Relaxed structures: BiVO4

In BiVO4, one V atom in 4 was replaced by Mn, Ag or Cd. All runs used one cell of 24 atoms, in which the atoms and the lattice relaxed.

Mn substituting for V in BiVO4 (I41/a), 1 in 4, spin-polarized, relaxed in r2SCAN:
24
Lattice="3.6116 5.8219 -0.0082 -3.6116 5.8219 0.0082 0.0152 0 7.2228" pbc="T T T"
O 0.498 3.451 0.499
O 1.301 6.36 0.501
V -0.901 4.369 0.905
Bi -0.901 10.161 0.905
O -3.103 6.36 1.308
O 1.311 9.273 1.302
O -0.494 5.284 2.309
O -1.291 8.183 2.292
V -2.701 7.276 2.709
Bi 0.902 7.277 2.718
O -0.487 2.371 3.107
O 2.339 5.27 3.122
O -2.28 6.372 4.117
O 0.495 9.284 4.136
Bi -0.893 4.395 4.516
Mn 2.718 4.365 4.508
O 1.33 3.462 4.889
O 0.493 6.372 4.915
O -1.3 2.371 5.926
O 3.097 5.27 5.894
Bi -2.689 7.277 6.314
V 0.914 7.276 6.324
O -1.293 5.284 6.724
O -0.496 8.183 6.74

Mn substituting for V in BiVO4 (I41/a), 1 in 4, spin-polarized, relaxed in PBEsol:
24
Lattice="3.6016 5.8008 -0.0087 -3.6016 5.8008 0.0087 0.0141 0 7.2027" pbc="T T T"
O 0.501 3.433 0.496
O 1.3 6.331 0.505
V -0.899 4.351 0.903
Bi -0.899 10.127 0.903
O -3.097 6.331 1.3
O 1.303 9.233 1.301
O -0.491 5.268 2.305
O -1.285 8.156 2.285
Bi 0.899 7.248 2.707
V -2.695 7.251 2.702
O -0.491 2.369 3.1
O 2.334 5.258 3.11
O -2.274 6.346 4.109
O 0.495 9.249 4.128
Bi -0.892 4.374 4.504
Mn 2.71 4.352 4.495
O 1.323 3.448 4.871
O 0.491 6.346 4.899
O -1.292 2.369 5.908
O 3.086 5.258 5.881
Bi -2.682 7.248 6.3
V 0.912 7.251 6.306
O -1.293 5.268 6.702
O -0.498 8.156 6.723

Mn substituting for V in BiVO4 (I41/a), 1 in 4, spin-polarized, relaxed in r2SCAN+rVV10:
24
Lattice="3.6008 5.7932 -0.0081 -3.6008 5.7932 0.0081 0.0152 0 7.2016" pbc="T T T"
O 0.5 3.428 0.499
O 1.296 6.323 0.504
V -0.898 4.346 0.902
Bi -0.898 10.115 0.902
O -3.093 6.323 1.301
O 1.304 9.221 1.297
O -0.494 5.262 2.304
O -1.285 8.147 2.287
V -2.694 7.241 2.701
Bi 0.899 7.241 2.709
O -0.489 2.366 3.096
O 2.334 5.251 3.11
O -2.276 6.336 4.107
O 0.496 9.234 4.126
Mn 2.71 4.345 4.495
Bi -0.891 4.368 4.503
O 1.324 3.44 4.872
O 0.495 6.336 4.9
O -1.293 2.366 5.91
O 3.087 5.251 5.88
Bi -2.68 7.241 6.297
V 0.912 7.241 6.305
O -1.287 5.262 6.702
O -0.497 8.147 6.719

Ag substituting for V in BiVO4 (I41/a), 1 in 4, spin-polarized, relaxed in r2SCAN:
24
Lattice="3.6448 5.7854 -0.0812 -3.6448 5.7854 0.0812 -0.129 0 7.3213" pbc="T T T"
O 1.147 6.282 0.503
O 0.398 3.454 0.654
V -0.927 4.421 0.935
Bi 2.718 4.411 0.854
O 1.392 9.239 1.136
O -3.002 6.282 1.368
O -0.605 5.258 2.51
Bi 1.039 7.08 2.729
O -1.439 8.185 2.657
O 2.301 5.343 2.827
V -2.764 7.169 2.858
O -0.514 2.281 3.147
O 0.854 9.393 3.975
O -2.399 6.296 4.361
Bi -0.992 4.548 4.596
Ag -0.992 9.77 4.596
O 0.415 6.296 4.831
O 0.807 3.608 5.136
O -1.47 2.281 6.045
O 3.005 5.343 6.203
V 0.78 7.169 6.334
Bi 0.623 1.295 6.382
O -0.545 8.185 6.535
O -1.379 5.258 6.683

Ag substituting for V in BiVO4 (I41/a), 1 in 4, spin-polarized, relaxed in PBEsol:
24
Lattice="3.6679 5.6769 -0.0688 -3.6679 5.6769 0.0688 -0.1057 0 7.2799" pbc="T T T"
O 1.221 6.172 0.47
O 0.436 3.344 0.654
V -0.93 4.303 0.927
Bi 2.738 4.306 0.858
O 1.371 9.021 1.131
O -3.082 6.172 1.385
O -0.619 5.199 2.424
O -1.394 8.042 2.592
Bi 1.015 6.997 2.713
O 2.244 5.183 2.834
V -2.779 7.077 2.834
O -0.521 2.3 3.15
O 0.813 9.179 3.88
O -2.421 6.205 4.31
Bi -0.983 4.362 4.567
Ag -0.983 9.556 4.567
O 0.455 6.205 4.824
O 0.889 3.502 5.185
O -1.446 2.3 5.984
O 3.126 5.183 6.163
V 0.813 7.077 6.3
Bi 0.687 1.32 6.352
O -0.572 8.042 6.543
O -1.347 5.199 6.71

Ag substituting for V in BiVO4 (I41/a), 1 in 4, spin-polarized, relaxed in r2SCAN+rVV10:
24
Lattice="3.644 5.7037 -0.0825 -3.644 5.7037 0.0825 -0.1323 0 7.2905" pbc="T T T"
O 1.154 6.186 0.491
O 0.404 3.37 0.664
Bi 2.716 4.351 0.849
V -0.928 4.338 0.932
O 1.384 9.073 1.118
O -3.009 6.186 1.373
O -0.609 5.181 2.493
Bi 1.016 7.004 2.714
O -1.443 8.079 2.66
O 2.305 5.285 2.825
V -2.783 7.078 2.86
O -0.531 2.289 3.158
O 0.833 9.248 3.918
O -2.404 6.207 4.347
Bi -0.994 4.431 4.577
Ag -0.994 9.618 4.577
O 0.416 6.207 4.807
O 0.824 3.545 5.154
O -1.457 2.289 5.996
O 2.996 5.285 6.164
V 0.796 7.078 6.295
Bi 0.641 1.3 6.358
O -0.544 8.079 6.494
O -1.379 5.181 6.661

Cd substituting for V in BiVO4 (I41/a), 1 in 4, spin-polarized, relaxed in r2SCAN:
24
Lattice="3.6032 5.8116 0.0186 -3.6032 5.8116 -0.0186 0.0703 0 7.3687" pbc="T T T"
O 0.422 3.642 0.596
O 0.705 6.299 0.6
V -0.892 4.662 0.916
Bi -0.892 10.072 0.916
O -2.206 3.642 1.237
O -2.489 6.299 1.233
O -0.477 5.286 2.615
O -1.136 8.255 2.581
O 2.471 5.378 2.725
V -2.458 7.139 2.734
O -0.261 2.189 2.841
Bi 1.138 7.21 2.799
O 1.138 9.211 4.163
O -2.318 6.284 4.321
Bi -0.857 4.55 4.601
Cd -0.857 10.032 4.601
O 0.605 6.284 4.88
O 0.752 3.399 5.058
Bi 0.751 1.398 6.421
O 2.15 8.001 6.379
O 3.022 5.378 6.514
V 0.744 7.139 6.468
O -1.237 5.286 6.587
O -0.577 8.255 6.62

Cd substituting for V in BiVO4 (I41/a), 1 in 4, spin-polarized, relaxed in PBEsol:
24
Lattice="3.5739 5.7667 0.015 -3.5739 5.7667 -0.015 0.0622 0 7.3971" pbc="T T T"
O 0.415 3.578 0.604
O 0.756 6.219 0.62
V -0.886 4.624 0.921
Bi -0.886 10.021 0.921
O -2.187 3.578 1.238
O -2.527 6.219 1.222
O -1.122 8.168 2.546
O -0.501 5.272 2.61
V -2.444 7.061 2.733
O 2.45 5.352 2.762
Bi 1.123 7.168 2.804
O -0.249 2.201 2.858
O 1.106 9.124 4.17
O -2.303 6.245 4.346
Bi -0.855 4.522 4.619
Cd -0.855 9.992 4.619
O 0.594 6.245 4.893
O 0.758 3.357 5.084
O 2.114 7.968 6.396
Bi 0.742 1.401 6.45
O 2.989 5.352 6.507
V 0.735 7.061 6.505
O -1.208 5.272 6.629
O -0.587 8.168 6.693

Cd substituting for V in BiVO4 (I41/a), 1 in 4, spin-polarized, relaxed in r2SCAN+rVV10:
24
Lattice="3.5882 5.7603 0.0185 -3.5882 5.7603 -0.0185 0.0697 0 7.3553" pbc="T T T"
O 0.428 3.583 0.591
O 0.716 6.23 0.598
V -0.888 4.604 0.915
Bi -0.888 9.999 0.915
O -2.204 3.583 1.239
O -2.492 6.23 1.232
O -0.474 5.228 2.606
O -1.14 8.184 2.576
O 2.476 5.348 2.728
V -2.463 7.074 2.732
O -0.271 2.196 2.846
Bi 1.124 7.166 2.787
O 1.122 9.121 4.152
O -2.31 6.223 4.317
Bi -0.853 4.499 4.592
Cd -0.853 9.961 4.592
O 0.603 6.223 4.868
O 0.759 3.36 5.052
Bi 0.758 1.405 6.416
O 2.152 7.956 6.358
O 2.993 5.348 6.494
V 0.756 7.074 6.453
O -1.233 5.228 6.579
O -0.567 8.184 6.609
